Relaxed structures from a DFT study of interstitial Mg in HfO2 (P21/c)

They can include metastable forms and reference structures, such as a clean host or a free molecule. Learned potentials proposed many of the starting structures, and made any amorphous part.

A periodic cell (Hf24MgO48, charge +1, net moment 1 μB), relaxed in DD-RSH-CAM:
73
Lattice="5.9776 -5.1817 -5.2301 5.9776 5.1817 -5.2301 3.3847 0 10.4407" pbc="T T T"
O 8.453 0.862 -7.082
Hf 10.203 -0.187 -6.823
Hf 7.304 -2.776 -6.363
Hf 7.309 2.389 -6.371
O 9.057 -1.734 -6.099
O 6.227 -1.244 -5.157
O 11.42 -1.248 -5.203
O 10.595 1.151 -5.222
O 6.193 3.926 -5.177
O 8.034 -3.369 -4.396
O 7.982 1.786 -4.449
Hf 9.944 -2.358 -4.328
Hf 9.733 2.816 -4.145
Hf 6.848 0.281 -3.787
Hf 11.968 0.196 -3.676
O 8.598 -0.903 -3.472
O 5.252 -3.85 -2.755
O 5.312 1.326 -2.792
Mg 7.724 -2.418 -2.743
O 10.409 1.354 -2.698
O 5.873 -1.391 -2.556
O 10.895 -1.313 -2.572
O 5.789 3.851 -2.577
O 7.61 -4.22 -1.905
O 7.632 0.874 -1.889
O 2.497 0.866 -1.815
O 12.723 0.879 -1.831
Hf 4.212 -0.201 -1.588
Hf 14.442 -0.201 -1.58
Hf 9.35 -0.165 -1.547
Hf 6.494 2.388 -1.17
Hf 6.144 -2.863 -0.855
O 3.088 -1.757 -0.866
O 8.123 -1.759 -0.918
O 8.177 3.481 -0.859
O 4.894 1.296 -0.199
O 9.98 1.271 -0.138
O 10.43 -1.244 0.045
O 5.29 -1.175 0.091
O 7.178 1.735 0.734
O 7.145 -3.47 0.812
O 12.28 1.743 0.759
Hf 8.883 -2.382 1.011
Hf 8.897 2.819 1.045
Hf 0.845 0.159 1.482
Hf 6.016 0.233 1.492
Hf 11.115 0.22 1.481
O 7.711 -0.87 1.743
O 12.822 -0.872 1.744
O 2.573 -0.834 1.767
O 7.72 4.315 1.784
O 9.562 -3.835 2.44
O 9.545 1.346 2.446
O 4.431 1.385 2.423
O 4.895 -1.301 2.699
O 10.015 -1.333 2.664
O 10.036 3.862 2.676
O 6.74 0.882 3.358
Hf 3.327 -0.177 3.644
Hf 8.46 -0.205 3.634
Hf 5.563 -2.773 4.112
Hf 5.57 2.387 4.09
O 7.297 -1.711 4.376
O 7.276 3.47 4.372
O 9.109 1.263 5.04
O 9.154 -3.916 5.069
O 3.997 1.271 5.055
O 4.483 -1.239 5.309
O 6.298 1.723 5.971
Hf 8.015 -2.378 6.25
Hf 8.005 2.808 6.239
Hf 5.137 0.216 6.709
O 6.891 -0.847 6.993

A periodic cell (Hf24MgO48, charge -1, net moment 1 μB), relaxed in HSE06:
73
Lattice="5.9776 -5.1817 -5.2301 5.9776 5.1817 -5.2301 3.3847 0 10.4407" pbc="T T T"
O 8.369 0.786 -6.993
Hf 10.239 -0.161 -6.724
Hf 7.263 2.313 -6.354
Hf 7.289 -2.736 -6.328
O 9.037 -1.777 -6.054
O 6.253 -1.239 -5.169
O 10.728 1.26 -5.214
O 6.268 3.958 -5.178
O 11.329 -1.298 -5.086
O 8.049 -3.518 -4.461
O 8.02 1.765 -4.429
Hf 9.739 -2.402 -4.158
Hf 9.783 2.781 -4.116
Hf 6.9 0.22 -3.734
Hf 11.965 0.195 -3.717
O 8.614 -0.857 -3.449
Hf 6.658 -4.78 -3.159
O 5.303 1.325 -2.754
O 10.408 1.334 -2.689
O 4.802 -3.661 -2.618
O 5.877 -1.293 -2.567
O 10.89 -1.343 -2.489
O 5.773 3.786 -2.513
O 7.612 0.885 -1.835
O 12.724 0.852 -1.822
O 7.923 -4.114 -1.745
O 2.47 0.772 -1.722
Hf 4.383 -0.258 -1.632
Hf 14.453 -0.198 -1.553
Hf 9.316 -0.233 -1.518
Hf 6.381 -2.891 -1.1
Hf 6.439 2.381 -1.093
O 3.011 -1.675 -0.806
O 8.143 -1.683 -0.782
O 8.154 3.495 -0.838
O 4.881 1.222 -0.156
O 9.957 1.249 -0.123
Mg 2.046 -0.183 -0.037
O 5.326 -1.262 0.074
O 10.486 -1.264 0.101
O 7.172 -3.497 0.81
O 7.19 1.719 0.777
O 12.256 1.728 0.759
Hf 8.879 -2.389 1.034
Hf 8.903 2.815 1.054
Hf 6.018 0.204 1.481
Hf 11.133 0.206 1.508
O 7.721 -0.879 1.787
O 2.601 -0.819 1.768
O 12.858 -0.845 1.774
O 7.727 4.299 1.8
O 9.582 -3.852 2.476
O 4.503 1.327 2.458
O 9.517 1.337 2.465
O 4.96 -1.35 2.683
O 10.014 -1.34 2.675
O 10.055 3.837 2.686
O 6.756 0.871 3.4
Hf 3.423 -0.211 3.665
Hf 8.454 -0.223 3.663
Hf 5.574 -2.829 4.129
Hf 5.596 2.384 4.131
O 7.284 -1.719 4.374
O 7.314 3.463 4.407
O 9.107 -3.902 5.092
O 4.078 1.247 5.113
O 9.106 1.256 5.083
O 4.508 -1.257 5.319
O 6.345 1.74 6.06
Hf 8.063 -2.404 6.262
Hf 8.065 2.847 6.287
Hf 5.167 0.206 6.736
O 6.895 -0.854 6.995

A periodic cell (Hf24MgO48, charge -1, net moment 1 μB), relaxed in DD-RSH-CAM:
73
Lattice="5.9776 -5.1817 -5.2301 5.9776 5.1817 -5.2301 3.3847 0 10.4407" pbc="T T T"
O 8.376 0.799 -7.008
Hf 10.233 -0.156 -6.723
Hf 7.266 2.314 -6.356
Hf 7.289 -2.735 -6.323
O 9.026 -1.764 -6.037
O 6.242 -1.241 -5.165
O 10.738 1.266 -5.216
O 6.265 3.956 -5.184
O 11.317 -1.3 -5.081
O 8.058 -3.53 -4.474
O 8.028 1.751 -4.444
Hf 9.735 -2.403 -4.156
Hf 9.779 2.777 -4.12
Hf 6.903 0.216 -3.731
Hf 11.971 0.194 -3.719
O 8.605 -0.87 -3.434
Hf 6.67 -4.786 -3.154
O 5.311 1.322 -2.757
O 10.419 1.332 -2.693
O 4.813 -3.672 -2.628
O 5.862 -1.288 -2.564
O 10.881 -1.34 -2.484
O 5.76 3.788 -2.51
O 7.934 -4.106 -1.752
O 7.618 0.896 -1.849
O 12.733 0.864 -1.838
O 2.466 0.769 -1.718
Hf 4.376 -0.253 -1.628
Hf 14.451 -0.195 -1.555
Hf 9.313 -0.23 -1.518
Hf 6.389 -2.887 -1.1
Hf 6.444 2.385 -1.094
O 3.002 -1.664 -0.793
O 8.139 -1.671 -0.769
O 8.15 3.505 -0.83
O 4.894 1.227 -0.16
O 9.967 1.251 -0.128
Mg 2.04 -0.186 -0.034
O 5.312 -1.259 0.077
O 10.477 -1.266 0.106
O 12.262 1.715 0.745
O 7.18 -3.508 0.798
O 7.198 1.707 0.761
Hf 8.876 -2.39 1.033
Hf 8.899 2.811 1.052
Hf 6.022 0.202 1.48
Hf 11.137 0.203 1.509
O 7.713 -0.891 1.801
O 12.85 -0.858 1.788
O 2.601 -0.822 1.769
O 7.72 4.285 1.812
O 9.592 -3.853 2.47
O 4.514 1.324 2.454
O 9.526 1.336 2.46
O 4.949 -1.35 2.685
O 10.004 -1.338 2.681
O 10.044 3.838 2.686
O 6.764 0.884 3.386
Hf 3.423 -0.206 3.664
Hf 8.45 -0.22 3.662
Hf 5.579 -2.829 4.128
Hf 5.6 2.388 4.132
O 7.274 -1.704 4.39
O 7.308 3.477 4.423
O 9.11 -3.894 5.083
O 4.092 1.248 5.109
O 9.116 1.258 5.079
O 4.498 -1.259 5.321
O 6.354 1.728 6.05
Hf 8.056 -2.408 6.264
Hf 8.062 2.847 6.287
Hf 5.169 0.203 6.738
O 6.886 -0.864 7.011
